Orthorhombic CoRh3 from first principles

CoRh3 was derived from CoCu3 (Cmmm; itself made from NiCu3 by substitution) by replacing Cu by Rh.

How was it computed?
PBEsol: plane-wave DFT (VASP), gave the structure
SevenNet-0: machine-learned potential, relaxed for itself

Computing times, on virtual CPUs of a shared server
Method | k-points | One run
PBEsol (VASP) | 18×18×5 | 3.4 min on 4 CPUs
SevenNet-0 | n/a | under 1 s on 1 CPU
One run is the wall time to compute the 4-atom cell from scratch, at fixed geometry with those k-points, plus any analysis of its bands, orbitals and charges, which differs between methods.

A machine-learned potential finds that this structure, once disturbed, distorts and gains at least 200 meV per atom. The density of states is a broadened average over interpolated bands, and can be 20% or more from the value at the Fermi level itself. The Fermi velocity is from interpolated bands, which at times puts it 10 to 20% too low. Bulk CoRh3 was computed with parallel spins. At its relaxed geometry under PBEsol, the lower of two antiparallel starts ends within 15 meV per magnetic atom, so the true order is left open.

What does the calculation predict?
Property | PBEsol | SevenNet-0
Formation energy (eV/atom) | 0.274 | 0.133
Spin moment per atom (μB) | 0.58 | n/a
Volume per atom (Å³) | 13.21 | 13.41
Density of states at E_F (states/eV per atom) | 1.74 | n/a
Mean Fermi velocity (10⁵ m/s) | 3.1 | n/a

It has no band gap in PBEsol, and the states at the Fermi level are mainly Rh d and Co d.

What is known of its stability?
At 0 K, SevenNet-0 finds it unstable, with imaginary vibration at the zone centre (down to 77i cm⁻¹). In PBEsol it is unstable against its elements.

Where are the atoms?
Orthorhombic, Cmmm (No. 65), with a = 2.651 Å, b = 4.512 Å, c = 8.836 Å
Co 2a (0, 0, 0)
Rh 4l (0, 1/2, 0.240), 2d (0, 0, 1/2)